Relaxed structures: TiMoC2

In TiMoC2, one C atom in 14 was replaced by B, N or Cl. All runs used one cell of 28 atoms, in which the atoms and the lattice relaxed.

B substituting for C in TiMoC2 (R-3m), 1 in 14, relaxed in r2SCAN (VASP):
{"group": "R3", "cell": {"a": 8.099, "c": 15.18}, "sites": [["B", "3a", 0, 0, 0.036], ["C", "3a", 0, 0, 0.5368], ["C", "9b", 0.0473, 0.8093, 0.7014], ["C", "9b", 0.0486, 0.8106, 0.2031], ["C", "9b", 0.1431, 0.4288, 0.0347], ["C", "9b", 0.1434, 0.4286, 0.5369], ["Mo", "3a", 0, 0, 0.7856], ["Mo", "9b", 0.0484, 0.8105, 0.4524], ["Mo", "9b", 0.1414, 0.4267, 0.7865], ["Ti", "3a", 0, 0, 0.2858], ["Ti", "9b", 0.0486, 0.8061, 0.9509], ["Ti", "9b", 0.1424, 0.4289, 0.286]]}

B substituting for C in TiMoC2 (R-3m), 1 in 14, relaxed in PBEsol (Quantum ESPRESSO):
{"group": "R3", "cell": {"a": 8.034, "c": 15.043}, "sites": [["B", "3a", 0, 0, 0.893], ["C", "3a", 0, 0, 0.3939], ["C", "9b", 0.0474, 0.8093, 0.5585], ["C", "9b", 0.0487, 0.8107, 0.0601], ["C", "9b", 0.1431, 0.4287, 0.8918], ["C", "9b", 0.1436, 0.4287, 0.3943], ["Mo", "3a", 0, 0, 0.6428], ["Mo", "9b", 0.0482, 0.8104, 0.3095], ["Mo", "9b", 0.1404, 0.4255, 0.6439], ["Ti", "3a", 0, 0, 0.1428], ["Ti", "9b", 0.0486, 0.8056, 0.8078], ["Ti", "9b", 0.1425, 0.4288, 0.1432]]}

N substituting for C in TiMoC2 (R-3m), 1 in 14, relaxed in r2SCAN (VASP):
{"group": "R3", "cell": {"a": 8.086, "c": 15.123}, "sites": [["C", "3a", 0, 0, 0.1772], ["C", "9b", 0.0473, 0.2386, 0.8429], ["C", "9b", 0.0481, 0.2387, 0.3468], ["C", "9b", 0.1425, 0.7146, 0.6802], ["C", "9b", 0.1437, 0.714, 0.1785], ["Mo", "3a", 0, 0, 0.9289], ["Mo", "9b", 0.0518, 0.2543, 0.5938], ["Mo", "9b", 0.1436, 0.712, 0.9284], ["N", "3a", 0, 0, 0.681], ["Ti", "3a", 0, 0, 0.4304], ["Ti", "9b", 0.0495, 0.238, 0.0945], ["Ti", "9b", 0.1419, 0.7109, 0.4291]]}

N substituting for C in TiMoC2 (R-3m), 1 in 14, relaxed in PBEsol (Quantum ESPRESSO):
{"group": "R3", "cell": {"a": 8.018, "c": 14.98}, "sites": [["C", "3a", 0, 0, 0.6058], ["C", "9b", 0.0474, 0.2383, 0.2717], ["C", "9b", 0.0482, 0.2386, 0.7754], ["C", "9b", 0.1426, 0.7143, 0.1087], ["C", "9b", 0.1435, 0.7139, 0.6067], ["Mo", "3a", 0, 0, 0.3573], ["Mo", "9b", 0.0509, 0.25, 0.0226], ["Mo", "9b", 0.1435, 0.7132, 0.3571], ["N", "3a", 0, 0, 0.1088], ["Ti", "3a", 0, 0, 0.8583], ["Ti", "9b", 0.0488, 0.2379, 0.5234], ["Ti", "9b", 0.1421, 0.7121, 0.8577]]}

Cl substituting for C in TiMoC2 (R-3m), 1 in 14, relaxed in r2SCAN (VASP):
{"group": "R3", "cell": {"a": 8.212, "c": 15.319}, "sites": [["C", "3a", 0, 0, 0.6081], ["C", "9b", 0.0466, 0.2386, 0.7744], ["C", "9b", 0.0571, 0.2399, 0.2693], ["C", "9b", 0.1429, 0.7139, 0.1079], ["C", "9b", 0.152, 0.7221, 0.6092], ["Cl", "3a", 0, 0, 0.1072], ["Mo", "3a", 0, 0, 0.3551], ["Mo", "9b", 0.0568, 0.2761, 0.0154], ["Mo", "9b", 0.139, 0.7018, 0.3588], ["Ti", "3a", 0, 0, 0.8635], ["Ti", "9b", 0.0434, 0.2361, 0.5204], ["Ti", "9b", 0.1191, 0.7109, 0.8667]]}

Cl substituting for C in TiMoC2 (R-3m), 1 in 14, relaxed in PBEsol (Quantum ESPRESSO):
{"group": "R3", "cell": {"a": 8.136, "c": 15.169}, "sites": [["C", "3a", 0, 0, 0.6079], ["C", "9b", 0.0465, 0.2383, 0.7743], ["C", "9b", 0.0568, 0.2389, 0.2692], ["C", "9b", 0.143, 0.7139, 0.108], ["C", "9b", 0.1524, 0.7219, 0.6095], ["Cl", "3a", 0, 0, 0.1075], ["Mo", "3a", 0, 0, 0.3552], ["Mo", "9b", 0.0557, 0.2735, 0.0154], ["Mo", "9b", 0.1379, 0.7046, 0.3586], ["Ti", "3a", 0, 0, 0.8624], ["Ti", "9b", 0.0432, 0.2359, 0.5214], ["Ti", "9b", 0.1207, 0.7133, 0.866]]}
